Relaxed structures: LaIrNiAs2

Films of LaIrNiAs2 with (100) faces were cut to different thicknesses. Each has the bulk's composition, and bare surfaces. Indices refer to the conventional cell of the ordered crystal (P4/nmm). The in-plane lattice was held at the bulk's, and all atoms relaxed.

The (100) surface of LaIrNiAs2 (P4/nmm), 4.4 Å film, relaxed in PBE (VASP):
10
Lattice="4.3496 0 0 0 9.7463 0 0 0 15.1777" pbc="T T F"
As 1.94 9.593 6.127
As 4.334 6.203 6.478
La 0.066 2.325 6.589
Ir 4.048 8.644 6.921
Ni 2.174 5.176 6.973
Ni 0.008 4.57 8.204
Ir 2.482 1.103 8.256
La 2.115 7.421 8.589
As 2.196 3.544 8.7
As 0.241 0.154 9.051

The (100) surface of LaIrNiAs2 (P4/nmm), 6.5 Å film, relaxed in PBE (VASP):
15
Lattice="4.3496 0 0 0 9.7463 0 0 0 17.3554" pbc="T T F"
As 2.179 0.023 6.254
As 0.004 6.03 6.532
Ir 0.004 8.563 6.586
La 0.004 2.41 6.654
Ni 2.179 5.018 6.861
As 0.004 0.009 8.678
Ir 2.179 1.112 8.678
As 2.179 3.599 8.678
Ni 0.004 4.833 8.678
La 2.179 7.349 8.678
Ni 2.179 5.018 10.495
La 0.004 2.41 10.702
As 0.004 6.03 10.824
Ir 0.004 8.563 10.77
As 2.179 0.023 11.101

The (100) surface of LaIrNiAs2 (P4/nmm), 8.7 Å film, relaxed in PBE (VASP):
20
Lattice="4.3496 0 0 0 9.7463 0 0 0 19.5331" pbc="T T F"
As 2.18 9.744 6.21
As 0.006 5.982 6.501
Ir 0.005 8.513 6.528
La 0.005 2.451 6.739
Ni 2.18 4.983 6.969
Ir 2.18 1.109 8.575
Ni 0.006 4.836 8.624
La 2.18 7.321 8.625
As 0.005 9.695 8.644
As 2.18 3.618 8.866
As 0.005 6.128 10.667
As 2.18 0.052 10.889
La 0.005 2.425 10.908
Ni 2.18 4.91 10.909
Ir 0.005 8.638 10.958
Ni 0.005 4.763 12.564
La 2.18 7.295 12.794
Ir 2.18 1.234 13.005
As 2.18 3.764 13.032
As 0.005 0.003 13.323
